Relaxed structures: LiCuO2

Hydrostatic pressure was applied to LiCuO2. The atoms and the lattice relaxed at each pressure.

LiCuO2 (C2/m), at 2.5 GPa, relaxed in PBEsol (VASP):
{"group": "C2/m", "cell": {"a": 5.63, "b": 2.699, "c": 5.477, "beta": 119.93}, "sites": [["Cu", "2a", 0, 0, 0], ["Li", "2c", 0, 0, 0.5], ["O", "4i", 0.0776, 0.5, 0.2547]]}

LiCuO2 (C2/m), at 5 GPa, relaxed in PBEsol (VASP):
{"group": "C2/m", "cell": {"a": 5.545, "b": 2.692, "c": 5.45, "beta": 120.39}, "sites": [["Cu", "2a", 0, 0, 0], ["Li", "2c", 0, 0, 0.5], ["O", "4i", 0.0737, 0.5, 0.2552]]}

LiCuO2 (C2/m), at 10 GPa, relaxed in PBEsol (VASP):
{"group": "C2/m", "cell": {"a": 5.412, "b": 2.68, "c": 5.316, "beta": 119.57}, "sites": [["Cu", "2a", 0, 0, 0], ["Li", "2d", 0, 0.5, 0.5], ["O", "4i", 0.1888, 0.5, 0.2561]]}
